Relaxed structures: LiNbO2

Biaxial strain was applied to LiNbO2 in the (11-20) plane. Positive strain is tensile. The atoms and the rest of the lattice relaxed, so that the only stress is the imposed one.

LiNbO2 (P63/mmc), relaxed in LDA (SIESTA):
{"group": "P6_3/mmc", "cell": {"a": 2.877, "c": 10.273}, "sites": [["Li", "2a", 0, 0, 0], ["Nb", "2c", "1/3", "2/3", 0.25], ["O", "4f", "1/3", "2/3", 0.6223]]}

LiNbO2 (P63/mmc), +0.8% biaxial strain in the (11-20) plane, relaxed in r2SCAN (VASP):
{"group": "Cmcm", "cell": {"a": 2.894, "b": 5.068, "c": 10.501}, "sites": [["Li", "4a", 0, 0, 0], ["Nb", "4c", 0, 0.3316, 0.25], ["O", "8f", 0, 0.3352, 0.6237]]}

LiNbO2 (P63/mmc), +0.8% biaxial strain in the (11-20) plane, relaxed in PBEsol (VASP):
{"group": "Cmcm", "cell": {"a": 2.883, "b": 5.048, "c": 10.472}, "sites": [["Li", "4a", 0, 0, 0], ["Nb", "4c", 0, 0.3318, 0.25], ["O", "8f", 0, 0.335, 0.6243]]}

LiNbO2 (P63/mmc), +0.8% biaxial strain in the (11-20) plane, relaxed in LDA (SIESTA):
{"group": "Cmcm", "cell": {"a": 2.869, "b": 5.023, "c": 10.354}, "sites": [["Li", "4a", 0, 0, 0], ["Nb", "4c", 0, 0.3319, 0.25], ["O", "8f", 0, 0.335, 0.6232]]}

LiNbO2 (P63/mmc), +1.6% biaxial strain in the (11-20) plane, relaxed in r2SCAN (VASP):
{"group": "Cmcm", "cell": {"a": 2.886, "b": 5.108, "c": 10.584}, "sites": [["Li", "4a", 0, 0, 0], ["Nb", "4c", 0, 0.3296, 0.25], ["O", "8f", 0, 0.3372, 0.6246]]}

LiNbO2 (P63/mmc), +1.6% biaxial strain in the (11-20) plane, relaxed in PBEsol (VASP):
{"group": "Cmcm", "cell": {"a": 2.875, "b": 5.088, "c": 10.556}, "sites": [["Li", "4a", 0, 0, 0], ["Nb", "4c", 0, 0.3297, 0.25], ["O", "8f", 0, 0.3373, 0.6251]]}

LiNbO2 (P63/mmc), +1.6% biaxial strain in the (11-20) plane, relaxed in LDA (SIESTA):
{"group": "Cmcm", "cell": {"a": 2.861, "b": 5.063, "c": 10.436}, "sites": [["Li", "4a", 0, 0, 0], ["Nb", "4c", 0, 0.3308, 0.25], ["O", "8f", 0, 0.3363, 0.6241]]}

LiNbO2 (P63/mmc), +2.4% biaxial strain in the (11-20) plane, relaxed in r2SCAN (VASP):
{"group": "Cmcm", "cell": {"a": 2.878, "b": 5.148, "c": 10.667}, "sites": [["Li", "4a", 0, 0, 0], ["Nb", "4c", 0, 0.3266, 0.25], ["O", "8f", 0, 0.3403, 0.6255]]}

LiNbO2 (P63/mmc), +2.4% biaxial strain in the (11-20) plane, relaxed in PBEsol (VASP):
{"group": "Cmcm", "cell": {"a": 2.867, "b": 5.128, "c": 10.639}, "sites": [["Li", "4a", 0, 0, 0], ["Nb", "4c", 0, 0.3271, 0.25], ["O", "8f", 0, 0.34, 0.626]]}

LiNbO2 (P63/mmc), +2.4% biaxial strain in the (11-20) plane, relaxed in LDA (SIESTA):
{"group": "Cmcm", "cell": {"a": 2.854, "b": 5.103, "c": 10.518}, "sites": [["Li", "4a", 0, 0, 0], ["Nb", "4c", 0, 0.3291, 0.25], ["O", "8f", 0, 0.3383, 0.6251]]}

LiNbO2 (P63/mmc), +2.4% biaxial strain in the (11-20) plane, other dimensions held, relaxed in r2SCAN (VASP):
{"group": "Cmcm", "cell": {"a": 2.903, "b": 5.148, "c": 10.667}, "sites": [["Li", "4a", 0, 0, 0], ["Nb", "4c", 0, 0.328, 0.25], ["O", "8f", 0, 0.3388, 0.6257]]}

LiNbO2 (P63/mmc), +2.4% biaxial strain in the (11-20) plane, other dimensions held, relaxed in PBEsol (VASP):
{"group": "Cmcm", "cell": {"a": 2.891, "b": 5.128, "c": 10.639}, "sites": [["Li", "4a", 0, 0, 0], ["Nb", "4c", 0, 0.3283, 0.25], ["O", "8f", 0, 0.3386, 0.6263]]}

LiNbO2 (P63/mmc), +2.4% biaxial strain in the (11-20) plane, other dimensions held, relaxed in LDA (SIESTA):
{"group": "Cmcm", "cell": {"a": 2.877, "b": 5.103, "c": 10.518}, "sites": [["Li", "4a", 0, 0, 0], ["Nb", "4c", 0, 0.3296, 0.25], ["O", "8f", 0, 0.3375, 0.6254]]}
